Relaxed structures: YSc3InN5

Films of YSc3InN5 with (110) faces were cut to different thicknesses. Each has the bulk's composition, and bare surfaces. The in-plane lattice was held at the bulk's, and all atoms relaxed.

The (110) surface of YSc3InN5 (I4mm), 4.6 Å film, relaxed in PBEsol:
20
Lattice="11.6833 0.0003 0 -0.9078 4.5151 0 0 0 15.3029" pbc="T T F"
N 1.809 2.712 6.448
Y 8.518 4.062 6.436
In 2.28 0.458 6.53
N 0.036 0.007 6.612
N 4.535 0.912 6.609
Sc 6.679 1.343 6.626
N 8.965 1.802 6.565
Sc -0.372 2.274 6.613
Sc 4.015 3.156 6.592
N 6.183 3.592 6.603
Sc 0.082 0.016 8.69
Sc 4.469 0.899 8.711
N 6.637 1.334 8.7
N -0.418 2.265 8.691
N 4.081 3.169 8.693
Sc 6.225 3.6 8.677
N 8.511 4.06 8.738
In 1.826 2.716 8.773
N 2.263 0.455 8.855
Y 8.972 1.804 8.867

The (110) surface of YSc3InN5 (I4mm), 6.9 Å film, relaxed in PBEsol:
30
Lattice="11.6833 0.0003 0 -0.9078 4.5151 0 0 0 17.6057" pbc="T T F"
Y 8.516 4.061 6.402
In 2.263 0.455 6.514
N 9.056 1.821 6.482
N 1.82 2.715 6.493
N 0.037 0.007 6.611
N 4.56 0.917 6.619
Sc -0.408 2.267 6.627
N 6.183 3.592 6.615
Sc 6.622 1.332 6.653
Sc 4.038 3.161 6.652
Sc 0.057 0.011 8.803
N 2.263 0.455 8.803
Sc 4.425 0.89 8.803
N 6.65 1.337 8.803
Y 8.975 1.804 8.803
N -0.441 2.26 8.803
In 1.802 2.711 8.803
N 4.081 3.169 8.803
Sc 6.268 3.609 8.803
N 8.491 4.056 8.803
N 0.037 0.007 10.995
N 4.56 0.917 10.986
Sc 6.622 1.332 10.952
Sc -0.408 2.267 10.979
Sc 4.038 3.161 10.954
N 6.183 3.592 10.991
In 2.263 0.455 11.092
N 9.056 1.821 11.123
N 1.82 2.715 11.113
Y 8.516 4.061 11.204

The (110) surface of YSc3InN5 (I4mm), 9.2 Å film, relaxed in PBEsol:
40
Lattice="11.6833 0.0003 0 -0.9078 4.5151 0 0 0 19.9086" pbc="T T F"
Y 8.507 4.059 6.379
In 2.278 0.458 6.525
N 9.047 1.819 6.467
N 1.824 2.716 6.489
N 0.047 0.01 6.629
Sc -0.405 2.267 6.628
N 6.177 3.591 6.628
N 4.548 0.914 6.656
Sc 6.617 1.33 6.664
Sc 4.037 3.16 6.673
N 8.496 4.057 8.739
Sc 0.067 0.013 8.785
N 2.261 0.455 8.844
N 6.651 1.337 8.797
Y 8.978 1.805 8.784
N -0.442 2.26 8.786
In 1.801 2.711 8.788
N 4.094 3.172 8.818
Sc 6.249 3.605 8.806
Sc 4.465 0.898 8.85
N 0.011 0.002 11.123
In 2.255 0.453 11.121
N 4.548 0.914 11.09
Sc 6.703 1.348 11.103
Sc -0.387 2.271 11.124
N 1.807 2.712 11.064
Sc 4.011 3.155 11.058
N 6.197 3.595 11.111
Y 8.524 4.063 11.124
N 8.95 1.8 11.169
Sc 4.491 0.903 13.235
Sc 6.163 3.588 13.244
Sc 0.049 0.01 13.281
N 6.631 1.333 13.281
N -0.407 2.267 13.28
N 4.094 3.172 13.253
N 2.278 0.458 13.419
In 1.824 2.716 13.384
N 8.593 4.077 13.441
Y 8.961 1.802 13.529
